Re3Ga (Fm-3m)

This crystal was modelled from Mn3Si (Fm-3m) by replacing Si by Ga, then replacing Mn by Re.

How was it computed?
r2SCAN: meta-GGA DFT (our DFT code), gave the structure
HSE06: hybrid DFT (our DFT code), relaxed for itself
PBEsol: plane-wave DFT (VASP), relaxed for itself
PET-OMat-S: machine-learned potential, relaxed for itself

Computing times, on virtual CPUs of a shared AMD EPYC server
Method | k-points | One run
r2SCAN (our DFT code) | 11×11×11 | 25 s on 1 CPU
r2SCAN (VASP) | 11×11×11 | not given
PBEsol (VASP) | 11×11×11 | not given
r2SCAN-L (VASP) | 11×11×11 | not given
HSE06 (our DFT code) | 9×9×9 | 24 s on 4 CPUs
HISS (our DFT code) | 9×9×9 | 26 s on 4 CPUs
PET-OMat-S | n/a | under 1 s on 1 CPU
One run is the wall time to compute the 4-atom cell from scratch, at fixed geometry with those k-points, plus any analysis of its bands, orbitals and charges, which differs between methods.

A machine-learned potential finds that this structure, once disturbed, distorts and gains at least 55 meV per atom. HSE06 tends to make a metal's bands too wide and its moments too large, so a GGA is often nearer to measurement. The density of states is a broadened average over interpolated bands, and can be 20% or more from the value at the Fermi level itself.

Where are the atoms?
The crystal is cubic (Fm-3m). Its primitive cell in POSCAR format:
Re3Ga
1.0
0 3.0746 3.0746
3.0746 0 3.0746
3.0746 3.0746 0
Ga Re
1 3
Direct
0.5 0.5 0.5
0 0 0
0.25 0.25 0.25
0.75 0.75 0.75

What does the calculation predict?
Property | r2SCAN | HSE06 | PBEsol | PET-OMat-S
Formation energy (eV/atom) | 0.199 | 0.175 | 0.230 | 0.240
Volume per atom (Å³) | 14.53 | 14.41 | 14.41 | 14.93
Bulk modulus (GPa) | n/a | 330 | 323 | 286
Density of states at E_F (states/eV per atom) | 0.84 | 0.70 | 0.89 | n/a
Shear modulus (GPa) | n/a | 91 | 74 | 47
Debye temperature from elasticity (K) | n/a | 309 | 280 | 226
Highest phonon at Γ (cm⁻¹) | 203 | n/a | 203 | 194

It has no band gap in r2SCAN, and the states at the Fermi level are mainly Re d. It has none in HSE06 or HISS either. MS2 in the program GPAW has no result, as it didn't converge within the allowed steps.

What is known of its stability?
At 0 K, r2SCAN finds no imaginary vibration at the zone centre, though PET-OMat-S finds it unstable, with imaginary vibration in a supercell of 32 atoms (down to 75i cm⁻¹). In r2SCAN it is unstable against its elements.